Tetragonal Ta2AgAl from first principles

This crystal was built from Ta2AuAl (Immm) by replacing Au by Ag.

Our DFT code relaxed the cell in r2SCAN, with our DFT code's soft PAW datasets, plane waves to 500 eV, Gaussian smearing of 0.1 eV. A copy was also relaxed with the hybrid HSE06 (our DFT code).

Computing times, on virtual CPUs of a shared AMD EPYC server
Method | k-points | One run
r2SCAN (our DFT code) | 9×9×9 | 26 s on 1 CPU
SCAN (VASP) | 9×9×9 | not given
HSE06 (our DFT code) | 7×7×7 | 26 s on 2 CPUs
One run is the wall time to compute the 4-atom cell from scratch, at fixed geometry with those k-points, plus any analysis of its bands, orbitals and charges, which differs between methods.

The plasma energy is the unscreened one, from the bands' slopes on the Fermi surface, which was sampled on a fine grid of its own, and not on the k-mesh. It is not the plasmon's energy, which is shifted by transitions between bands. Among metals that have been measured, Drude fits to optical data mostly come within 10% of such values for simple and noble metals. They are up to about 40% lower for transition metals and their compounds, and lower still for strongly correlated ones. The mean over directions is a root mean square, and can be far from the value in any one direction: here the values in the basal plane and along c differ by a factor of up to 1.7. Spin-orbit coupling can matter with Ta: in tests on metals with 5d elements, it lowered the plasma energy by 5% typically and 17% at most. The resistivity is only the part that phonons cause in a perfect, ordered crystal, by the Boltzmann equation with harmonic phonons and no thermal expansion. In tests, half of 74 compounds measured 1.1 to 2 times r2SCAN's value, or 1.2 to 2.1 times PBEsol's, in part from their defects. A quarter measured more, carbides often several times as much, and a few about a third less than was computed. Spin-orbit coupling is left out, and can matter with Ta: in tests with Ta, W, Re, Ir and Pt, leaving it out put the resistivity 4 to 36% low. The mean over directions is the inverse of the mean conductivity, and is near a polycrystal's value. HSE06 tends to make a metal's bands too wide and its moments too large, so a GGA is often nearer to measurement.

Property | Method and value
Formation energy (eV/atom) | r2SCAN gives 0.028, HSE06 gives 0.018
Volume per atom (Å³) | r2SCAN gives 16.92, HSE06 gives 16.94
Resistivity from phonons at 300 K (mean over directions), in μΩ cm | r2SCAN gives 13.6
Drude plasma energy (mean over directions), in eV | r2SCAN gives 5.50

It has no band gap in r2SCAN, and the states at the Fermi level are mainly Ta d. It has none in HSE06 either.

At 0 K, r2SCAN finds no imaginary vibration in a supercell of 256 atoms. In r2SCAN it is unstable against its elements.

The crystal is tetragonal (I4/mmm). Its primitive cell in extended XYZ format, in Å:
4
Lattice="-3.925 0 0 0 3.925 0 1.9625 -1.9625 -4.3931" pbc="T T T"
Al 0 1.963 0
Ta -1.963 1.963 -2.197
Ta 0 0 -2.197
Ag -1.963 0 0